Tetragonal W3SeO12 from first principles

W3SeO12 was built from W3MoO12 (P4; itself made from WO3 by substitution) by replacing Mo by Se.

Structure relaxed by PBEsol in the program VASP. Relaxed separately: the machine-learned potential PET-OMat-S.

Computing times, on virtual CPUs of a shared server
Method | k-points | One run
PBEsol (VASP) | 5×5×4 | 4.5 min on 1 CPU
PET-OMat-S | n/a | under 1 s on 1 CPU
One run is the wall time to compute the 16-atom cell from scratch, at fixed geometry with those k-points, plus any analysis of its bands, orbitals and charges, which differs between methods.

A machine-learned potential finds that this structure, once disturbed, distorts and gains at least 12 meV per atom.

data_W3SeO12
_symmetry_space_group_name_H-M 'P4'
_symmetry_Int_Tables_number 75
_cell_length_a 5.142
_cell_length_b 5.142
_cell_length_c 7.652
_cell_angle_alpha 90
_cell_angle_beta 90
_cell_angle_gamma 90
loop_
_atom_site_label
_atom_site_fract_x
_atom_site_fract_y
_atom_site_fract_z
O1 0.1962 0.2863 0.7501
O2 0.3164 0.1837 0.2499
O3 0 0 0.9911
O4 0.5 0.5 0.5077
O5 0 0 0.5034
O6 0.5 0.5 0.0049
Se1 0 0 0.7229
W1 0 0 0.2246
W2 0.5 0.5 0.2742
W3 0.5 0.5 0.7713

W has 6 O at 1.79 to 2.13 Å; Se has 6 O at 1.68 to 2.05 Å.

At 0 K, PET-OMat-S finds it unstable, with imaginary vibration at the zone centre (down to 60i cm⁻¹).

Formation energy (eV/atom): PBEsol gives −1.685
Volume per atom (Å³): PBEsol gives 12.64, PET-OMat-S gives 13.14

It has no band gap in PBEsol. mBJ in the program VASP has no result, as it failed a test of convergence.